Computed properties of CdGa2SnO6 (C2/c)

The starting structure is a calculated one from the Alexandria database (agm004975197).

Our DFT code relaxed the cell in HSE06, with our DFT code's soft PAW datasets, plane waves to 420 eV, Gaussian smearing of 0.02 eV. That geometry also served for r2SCAN-L (VASP). A copy was also relaxed with r2SCAN (our DFT code) and the machine-learned potential MACE-MPA-0.

Computing times, on virtual CPUs of a shared Intel Xeon server
Method | k-points | One run
HSE06 (our DFT code) | 3×3×4 | 2.8 min on 2 CPUs
r2SCAN (our DFT code) | 3×3×4 | 2.1 min on 1 CPU
r2SCAN (our DFT code, second run) | 3×3×4 | 89 s on 4 CPUs
r2SCAN-L (VASP) | 3×3×4 | not given
MACE-MPA-0 | n/a | under 1 s on 1 CPU
One run is the wall time to compute the 20-atom cell from scratch, at fixed geometry with those k-points, plus any analysis of its bands, orbitals and charges, which differs between methods.

r2SCAN-L is an orbital-free form of r2SCAN, which takes the density's Laplacian in place of the kinetic energy density. r2SCAN-L typically makes a semiconductor's gap 0.8 eV too narrow.

data_CdGa2SnO6
_symmetry_space_group_name_H-M 'C2/c'
_symmetry_Int_Tables_number 15
_cell_length_a 10.8
_cell_length_b 9.214
_cell_length_c 6.004
_cell_angle_alpha 90
_cell_angle_beta 112.55
_cell_angle_gamma 90
loop_
_atom_site_label
_atom_site_fract_x
_atom_site_fract_y
_atom_site_fract_z
O1 0.0937 0.7347 0.1076
O2 0.1163 0.1005 0.1881
O3 0.1477 0.4361 0.3176
Ga1 0.2975 0.0764 0.3433
Cd1 0 0.0985 0.75
Sn1 0 0.2657 0.25

Cd has 6 O at 2.19 to 2.44 Å; Ga has 4 O at 1.82 to 1.89 Å; Sn has 6 O at 1.99 to 2.16 Å.

Band gap (eV): HSE06 gives 3.31, r2SCAN gives 2.20, r2SCAN-L gives 1.87
Formation energy (eV/atom): HSE06 gives −1.662, r2SCAN gives −1.795, MACE-MPA-0 gives −1.758
Volume per atom (Å³): HSE06 gives 13.79, r2SCAN gives 13.76, MACE-MPA-0 gives 14.40
Bulk modulus (GPa): MACE-MPA-0 gives 106
Harmonic-mean electron mass (m_e): r2SCAN gives 0.273, r2SCAN-L gives 0.265
Shear modulus (GPa): MACE-MPA-0 gives 34

In HSE06 the gap is indirect.

At 0 K, PBEsol in our DFT code finds no imaginary vibration at the zone centre.